Relaxed structures: ScInZnSe3

In ScInZnSe3, every Zn atom was replaced by Ca or Cd. Each began in the structure of ScInZnSe3, and the atoms and the lattice relaxed within its symmetry.

ScInZnSe3 (Cmcm), relaxed in PBEsol (our DFT code):
{"group": "Cmcm", "cell": {"a": 3.883, "b": 14.141, "c": 10.213}, "sites": [["In", "4c", 0, 0.247, 0.25], ["Sc", "4a", 0, 0, 0], ["Se", "4c", 0, 0.0704, 0.75], ["Se", "8f", 0, 0.3706, 0.5511], ["Zn", "4c", 0, 0.4629, 0.75]]}

ScInZnSe3 (Cmcm), relaxed in AM05 (VASP):
{"group": "Cmcm", "cell": {"a": 3.892, "b": 14.373, "c": 10.263}, "sites": [["In", "4c", 0, 0.2438, 0.25], ["Sc", "4a", 0, 0, 0], ["Se", "4c", 0, 0.0706, 0.75], ["Se", "8f", 0, 0.3733, 0.5527], ["Zn", "4c", 0, 0.4654, 0.75]]}

ScInZnSe3 (Cmcm), relaxed in TM (VASP):
{"group": "Cmcm", "cell": {"a": 3.895, "b": 14.143, "c": 10.25}, "sites": [["In", "4c", 0, 0.2451, 0.25], ["Sc", "4a", 0, 0, 0], ["Se", "4c", 0, 0.0698, 0.75], ["Se", "8f", 0, 0.3696, 0.5504], ["Zn", "4c", 0, 0.4622, 0.75]]}

ScInZnSe3 (Cmcm), relaxed in r2SCAN0 (our DFT code):
{"group": "Cmcm", "cell": {"a": 3.934, "b": 14.586, "c": 10.448}, "sites": [["In", "4c", 0, 0.2509, 0.25], ["Sc", "4a", 0, 0, 0], ["Se", "4c", 0, 0.0647, 0.75], ["Se", "8f", 0, 0.3761, 0.5524], ["Zn", "4c", 0, 0.4616, 0.75]]}

ScInCaSe3 (Cmcm), unstable to distortion according to a learned potential, relaxed in r2SCAN (our DFT code):
{"group": "Cmcm", "cell": {"a": 3.941, "b": 14.459, "c": 11.447}, "sites": [["Ca", "4c", 0, 0.3686, 0.75], ["In", "4c", 0, 0.3356, 0.25], ["Sc", "4a", 0, 0, 0], ["Se", "4c", 0, 0.0193, 0.75], ["Se", "8f", 0, 0.3729, 0.5074]]}

ScInCaSe3 (Cmcm), unstable to distortion according to a learned potential, relaxed in r2SCAN0 (our DFT code):
{"group": "Cmcm", "cell": {"a": 3.923, "b": 14.454, "c": 11.445}, "sites": [["Ca", "4c", 0, 0.3672, 0.75], ["In", "4c", 0, 0.3368, 0.25], ["Sc", "4a", 0, 0, 0], ["Se", "4c", 0, 0.0194, 0.75], ["Se", "8f", 0, 0.3734, 0.5074]]}

ScInCaSe3 (Cmcm), unstable to distortion according to a learned potential, relaxed in HSE06 (our DFT code):
{"group": "Cmcm", "cell": {"a": 3.935, "b": 14.602, "c": 11.455}, "sites": [["Ca", "4c", 0, 0.3704, 0.75], ["In", "4c", 0, 0.3361, 0.25], ["Sc", "4a", 0, 0, 0], ["Se", "4c", 0, 0.0197, 0.75], ["Se", "8f", 0, 0.3744, 0.5075]]}

ScInCdSe3 (Cmcm), unstable to distortion according to a learned potential, relaxed in AM05 (VASP):
{"group": "Cmcm", "cell": {"a": 3.999, "b": 14.233, "c": 10.619}, "sites": [["Cd", "4c", 0, 0.4455, 0.75], ["In", "4c", 0, 0.264, 0.25], ["Sc", "4a", 0, 0, 0], ["Se", "4c", 0, 0.0685, 0.75], ["Se", "8f", 0, 0.3696, 0.5314]]}

ScInCdSe3 (Cmcm), unstable to distortion according to a learned potential, relaxed in r2SCAN (our DFT code) (doubtful: this method may have relaxed the cell to another structure than the given one):
{"group": "Cmcm", "cell": {"a": 3.985, "b": 14.567, "c": 10.937}, "sites": [["Cd", "4c", 0, 0.4118, 0.75], ["In", "4c", 0, 0.2986, 0.25], ["Sc", "4a", 0, 0, 0], ["Se", "4c", 0, 0.0466, 0.75], ["Se", "8f", 0, 0.3719, 0.5225]]}

ScInCdSe3 (Cmcm), unstable to distortion according to a learned potential, relaxed in TM (VASP):
{"group": "Cmcm", "cell": {"a": 3.991, "b": 13.987, "c": 10.654}, "sites": [["Cd", "4c", 0, 0.4412, 0.75], ["In", "4c", 0, 0.2622, 0.25], ["Sc", "4a", 0, 0, 0], ["Se", "4c", 0, 0.0682, 0.75], ["Se", "8f", 0, 0.366, 0.5294]]}

ScInCdSe3 (Cmcm), unstable to distortion according to a learned potential, relaxed in r2SCAN0 (our DFT code) (doubtful: this method may have relaxed the cell to another structure than the given one):
{"group": "Cmcm", "cell": {"a": 3.97, "b": 14.814, "c": 10.922}, "sites": [["Cd", "4c", 0, 0.4173, 0.75], ["In", "4c", 0, 0.2999, 0.25], ["Sc", "4a", 0, 0, 0], ["Se", "4c", 0, 0.0473, 0.75], ["Se", "8f", 0, 0.3746, 0.5246]]}

ScInCdSe3 (Cmcm), unstable to distortion according to a learned potential, relaxed in HSE06 (our DFT code) (doubtful: this method may have relaxed the cell to another structure than the given one):
{"group": "Cmcm", "cell": {"a": 3.992, "b": 14.994, "c": 10.901}, "sites": [["Cd", "4c", 0, 0.4234, 0.75], ["In", "4c", 0, 0.2965, 0.25], ["Sc", "4a", 0, 0, 0], ["Se", "4c", 0, 0.0497, 0.75], ["Se", "8f", 0, 0.3759, 0.525]]}

ScInCdSe3 (Cmcm), held on the lattice of ScInZnSe3, relaxed in PBEsol (our DFT code):
{"group": "Cmcm", "cell": {"a": 3.883, "b": 14.141, "c": 10.213}, "sites": [["Cd", "4c", 0, 0.4497, 0.75], ["In", "4c", 0, 0.2549, 0.25], ["Sc", "4a", 0, 0, 0], ["Se", "4c", 0, 0.0739, 0.75], ["Se", "8f", 0, 0.3653, 0.5308]]}

ScInCdSe3 (Cmcm), held on the lattice of ScInZnSe3, relaxed in r2SCAN (our DFT code):
{"group": "Cmcm", "cell": {"a": 3.939, "b": 14.514, "c": 10.431}, "sites": [["Cd", "4c", 0, 0.432, 0.75], ["In", "4c", 0, 0.2773, 0.25], ["Sc", "4a", 0, 0, 0], ["Se", "4c", 0, 0.059, 0.75], ["Se", "8f", 0, 0.3692, 0.5242]]}

ScInCdSe3 (Cmcm), held on the lattice of ScInZnSe3, relaxed in r2SCAN0 (our DFT code):
{"group": "Cmcm", "cell": {"a": 3.934, "b": 14.584, "c": 10.448}, "sites": [["Cd", "4c", 0, 0.4294, 0.75], ["In", "4c", 0, 0.2824, 0.25], ["Sc", "4a", 0, 0, 0], ["Se", "4c", 0, 0.0559, 0.75], ["Se", "8f", 0, 0.3709, 0.5237]]}

ScInCdSe3 (Cmcm), held on the lattice of ScInZnSe3, relaxed in HSE06 (our DFT code):
{"group": "Cmcm", "cell": {"a": 3.942, "b": 14.666, "c": 10.454}, "sites": [["Cd", "4c", 0, 0.4368, 0.75], ["In", "4c", 0, 0.2747, 0.25], ["Sc", "4a", 0, 0, 0], ["Se", "4c", 0, 0.0605, 0.75], ["Se", "8f", 0, 0.3712, 0.5259]]}
